Relaxed structures: InGaB2N4

One point defect at a time was put into InGaB2N4: B vacancy; N vacancy; In vacancy. The perfect cell has 32 atoms. Its lattice was held, and the atoms relaxed.

A neutral B vacancy in InGaB2N4 (I-42m), 32-atom cell, relaxed in r2SCAN:
{"group": "I-4", "cell": {"a": 5.776, "c": 17.645}, "sites": [["B", "2b", 0, 0, 0.5], ["B", "2c", 0, 0.5, 0.25], ["B", "2d", 0, 0.5, 0.75], ["B", "4e", 0, 0, 0.2491], ["B", "4f", 0, 0.5, 0.5012], ["Ga", "8g", 0.2387, 0.7583, 0.3726], ["In", "8g", 0.2429, 0.2511, 0.8754], ["N", "8g", 0.0084, 0.7562, 0.2946], ["N", "8g", 0.0167, 0.2499, 0.5471], ["N", "8g", 0.0189, 0.7483, 0.7974], ["N", "8g", 0.021, 0.314, 0.0572]]}

A neutral B vacancy in InGaB2N4 (I-42m), 32-atom cell, relaxed in PBEsol:
{"group": "I-4", "cell": {"a": 5.755, "c": 17.642}, "sites": [["B", "2b", 0, 0, 0.5], ["B", "2c", 0, 0.5, 0.25], ["B", "2d", 0, 0.5, 0.75], ["B", "4e", 0, 0, 0.2489], ["B", "4f", 0, 0.5, 0.5014], ["Ga", "8g", 0.239, 0.758, 0.3727], ["In", "8g", 0.2431, 0.2511, 0.8754], ["N", "8g", 0.0084, 0.7558, 0.2942], ["N", "8g", 0.0164, 0.25, 0.5466], ["N", "8g", 0.0187, 0.7483, 0.797], ["N", "8g", 0.0208, 0.3119, 0.0567]]}

A neutral N vacancy in InGaB2N4 (I-42m), 32-atom cell, spin-polarized, relaxed in r2SCAN (doubtful: the result may have an error that comes from the set-up or the analysis):
31
Lattice="4.0841 -4.0841 0 4.0841 4.0841 0 0 -4.0841 8.8226" pbc="T T T"
Ga 2.035 -2.035 0.013
Ga 6.107 -2.023 0.01
In 0.027 -0.027 0.057
N 2.991 -2.991 1.363
N 1.099 -1.099 1.421
N 5.138 -1.053 1.368
N 3.008 1.076 1.351
B 4.051 -2.028 2.219
B 2.044 -0.019 2.22
B 6.112 0.033 2.219
B 4.103 2.041 2.22
N 5.025 -3.084 2.98
N 7.168 -0.94 2.98
N 3.08 -0.987 3.07
N 5.072 1.004 3.07
Ga 4.083 -4.083 4.334
In 6.166 -2.081 4.372
Ga 4.124 -0.039 4.358
In 1.777 -1.777 4.667
N 3.113 -3.113 5.736
N 7.245 -3.161 5.773
N 5.073 -0.989 5.764
B 2.056 -4.132 6.554
B 4.132 -2.056 6.554
B 3.93 -6.37 6.736
B 6.37 -3.93 6.736
N 3.049 -5.224 7.385
N 1.068 -3.012 7.424
N 5.224 -3.049 7.385
N 3.012 -1.068 7.424
In 4.084 -4.084 8.777

A neutral N vacancy in InGaB2N4 (I-42m), 32-atom cell, spin-polarized, relaxed in PBEsol (doubtful):
31
Lattice="4.0692 -4.0692 0 4.0692 4.0692 0 0 -4.0692 8.8212" pbc="T T T"
Ga 2.016 -2.016 0.008
Ga 6.085 -2.016 0.012
In 0.038 -0.038 0.045
N 2.984 -2.984 1.359
N 5.119 -1.05 1.381
N 2.997 1.072 1.364
N 1.092 -1.092 1.454
B 4.036 -2.021 2.217
B 2.03 -0.022 2.228
B 6.091 0.033 2.217
B 4.091 2.039 2.228
N 5.009 -3.079 2.982
N 7.148 -0.94 2.982
N 3.071 -0.989 3.065
N 5.058 0.998 3.065
Ga 4.067 -4.067 4.346
In 6.138 -2.069 4.373
Ga 4.11 -0.041 4.357
In 1.781 -1.781 4.66
N 3.102 -3.102 5.744
N 7.217 -3.148 5.767
N 5.053 -0.984 5.772
B 2.047 -4.116 6.555
B 4.116 -2.047 6.555
B 3.914 -6.342 6.736
B 6.342 -3.914 6.736
N 3.047 -5.197 7.362
N 1.064 -2.992 7.402
N 5.197 -3.047 7.362
N 2.992 -1.064 7.402
In 4.068 -4.068 8.78
